Relaxed structures: Fe2Ge

Films of Fe2Ge with (10-10) faces were cut to different thicknesses. Each has the bulk's composition, and bare surfaces. The in-plane lattice was held at the bulk's, and all atoms relaxed.

The (10-10) surface of Fe2Ge (P-62m), 5.7 Å film, spin-polarized, relaxed in r2SCAN:
9
Lattice="6.5183 0 0 0 3.0565 0 0 0 17.3295" pbc="T T F"
Ge 0.064 1.528 6.565
Fe 4.57 0 6.657
Fe 2.543 1.528 6.872
Fe 0.455 0 8.665
Ge 3.018 0 8.665
Fe 4.987 1.528 8.665
Fe 2.543 1.528 10.458
Fe 4.57 0 10.672
Ge 0.064 1.528 10.764

The (10-10) surface of Fe2Ge (P-62m), 5.7 Å film, spin-polarized, relaxed in PBEsol:
9
Lattice="6.5825 0 0 0 2.8714 0 0 0 17.3295" pbc="T T F"
Ge 0.05 1.436 6.636
Fe 4.552 0 6.693
Fe 2.44 1.436 6.951
Fe 0.685 0 8.665
Ge 3.143 0 8.665
Fe 5.127 1.436 8.665
Fe 2.44 1.436 10.378
Fe 4.552 0 10.636
Ge 0.05 1.436 10.693

The (10-10) surface of Fe2Ge (P-62m), 11.4 Å film, spin-polarized, relaxed in r2SCAN:
18
Lattice="6.5183 0 0 0 3.0565 0 0 0 23.0302" pbc="T T F"
Ge 0.013 1.528 6.412
Fe 4.532 0 6.644
Fe 2.411 1.528 6.928
Fe 0.56 0 8.496
Fe 5.023 1.528 8.566
Ge 3.112 0 8.691
Fe 2.461 1.528 10.358
Ge 0.094 1.528 10.48
Fe 4.607 0 10.777
Fe 1.348 0 12.253
Ge 3.354 1.528 12.551
Fe 5.72 1.528 12.672
Ge 6.371 0 14.339
Fe 3.819 0 14.534
Fe 1.764 1.528 14.465
Fe 5.67 1.528 16.102
Fe 1.273 0 16.386
Ge 3.273 1.528 16.618

The (10-10) surface of Fe2Ge (P-62m), 11.4 Å film, spin-polarized, relaxed in PBEsol:
18
Lattice="6.5825 0 0 0 2.8714 0 0 0 23.0302" pbc="T T F"
Ge 0.065 1.436 6.542
Fe 4.589 0 6.697
Fe 2.442 1.436 7.023
Fe 0.735 0 8.555
Fe 5.15 1.436 8.594
Ge 3.225 0 8.723
Fe 2.325 1.436 10.338
Ge 6.568 1.436 10.517
Fe 4.522 0 10.827
Fe 1.23 0 12.204
Ge 3.276 1.436 12.513
Fe 5.616 1.436 12.692
Ge 6.516 0 14.307
Fe 1.859 1.436 14.436
Fe 4.027 0 14.476
Fe 5.734 1.436 16.007
Fe 1.298 0 16.334
Ge 3.357 1.436 16.488

The (10-10) surface of Fe2Ge (P-62m), 17.1 Å film, spin-polarized, relaxed in r2SCAN:
27
Lattice="6.5183 0 0 0 3.0565 0 0 0 28.731" pbc="T T F"
Ge 0.029 1.528 6.424
Fe 4.55 0 6.636
Fe 2.428 1.528 6.919
Fe 0.566 0 8.516
Fe 5.025 1.528 8.564
Ge 3.12 0 8.674
Fe 2.424 1.528 10.305
Ge 0.072 1.528 10.496
Fe 4.611 0 10.756
Fe 1.305 0 12.241
Ge 3.32 1.528 12.457
Fe 5.682 1.528 12.707
Fe 3.839 0 14.365
Ge 6.383 0 14.365
Fe 1.73 1.528 14.365
Fe 5.682 1.528 16.023
Ge 3.32 1.528 16.274
Fe 1.305 0 16.49
Fe 4.611 0 17.975
Ge 0.072 1.528 18.235
Fe 2.424 1.528 18.426
Ge 3.12 0 20.057
Fe 0.566 0 20.215
Fe 5.025 1.528 20.167
Fe 2.428 1.528 21.812
Fe 4.55 0 22.094
Ge 0.029 1.528 22.307

The (10-10) surface of Fe2Ge (P-62m), 17.1 Å film, spin-polarized, relaxed in PBEsol:
27
Lattice="6.5825 0 0 0 2.8714 0 0 0 28.731" pbc="T T F"
Ge 0.09 1.436 6.53
Fe 4.615 0 6.695
Fe 2.464 1.436 7.042
Fe 0.767 0 8.541
Fe 5.184 1.436 8.58
Ge 3.266 0 8.738
Fe 2.311 1.436 10.316
Ge 6.569 1.436 10.512
Fe 4.548 0 10.848
Fe 1.192 0 12.208
Ge 3.253 1.436 12.47
Fe 5.621 1.436 12.716
Fe 4.041 0 14.365
Ge 6.528 0 14.365
Fe 1.826 1.436 14.365
Fe 5.621 1.436 16.015
Ge 3.253 1.436 16.261
Fe 1.192 0 16.523
Fe 4.548 0 17.883
Ge 6.569 1.436 18.219
Fe 2.311 1.436 18.415
Ge 3.266 0 19.993
Fe 0.767 0 20.19
Fe 5.184 1.436 20.151
Fe 2.464 1.436 21.689
Fe 4.615 0 22.036
Ge 0.09 1.436 22.201

The (10-10) surface of Fe2Ge (P-62m), 22.8 Å film, spin-polarized, relaxed in r2SCAN:
36
Lattice="6.5183 0 0 0 3.0565 0 0 0 34.4317" pbc="T T F"
Ge 0.032 1.528 6.432
Fe 4.553 0 6.639
Fe 2.435 1.528 6.918
Fe 0.561 0 8.525
Fe 5.022 1.528 8.569
Ge 3.117 0 8.673
Fe 2.421 1.528 10.305
Ge 0.067 1.528 10.503
Fe 4.603 0 10.76
Fe 1.321 0 12.233
Ge 3.326 1.528 12.46
Fe 5.683 1.528 12.708
Fe 3.852 0 14.375
Ge 6.395 0 14.352
Fe 1.732 1.528 14.363
Fe 5.655 1.528 15.976
Ge 3.307 1.528 16.282
Fe 1.323 0 16.472
Fe 4.582 0 17.959
Ge 0.048 1.528 18.15
Fe 2.396 1.528 18.456
Fe 0.593 0 20.057
Ge 3.136 0 20.08
Fe 4.992 1.528 20.069
Fe 2.423 1.528 21.724
Ge 0.067 1.528 21.972
Fe 4.58 0 22.199
Fe 1.344 0 23.672
Ge 3.327 1.528 23.929
Fe 5.68 1.528 24.127
Ge 6.376 0 25.759
Fe 3.82 0 25.907
Fe 1.763 1.528 25.863
Fe 5.694 1.528 27.513
Fe 1.294 0 27.793
Ge 3.291 1.528 28

The (10-10) surface of Fe2Ge (P-62m), 22.8 Å film, spin-polarized, relaxed in PBEsol:
36
Lattice="6.5825 0 0 0 2.8714 0 0 0 34.4317" pbc="T T F"
Ge 0.106 1.436 6.53
Fe 4.63 0 6.696
Fe 2.479 1.436 7.047
Fe 0.782 0 8.541
Fe 5.199 1.436 8.579
Ge 3.283 0 8.742
Fe 2.316 1.436 10.312
Ge 6.576 1.436 10.514
Fe 4.56 0 10.852
Fe 1.196 0 12.209
Ge 3.261 1.436 12.461
Fe 5.632 1.436 12.724
Fe 4.051 0 14.354
Ge 6.542 0 14.376
Fe 1.839 1.436 14.357
Fe 5.609 1.436 16.002
Ge 3.257 1.436 16.254
Fe 1.216 0 16.533
Fe 4.507 0 17.899
Ge 6.548 1.436 18.177
Fe 2.318 1.436 18.43
Fe 0.76 0 20.078
Ge 3.251 0 20.056
Fe 5.13 1.436 20.075
Fe 2.341 1.436 21.708
Ge 6.552 1.436 21.971
Fe 4.487 0 22.223
Fe 1.268 0 23.58
Ge 3.285 1.436 23.918
Fe 5.607 1.436 24.12
Ge 6.574 0 25.69
Fe 4.074 0 25.89
Fe 1.908 1.436 25.853
Fe 5.77 1.436 27.385
Fe 1.338 0 27.736
Ge 3.397 1.436 27.902
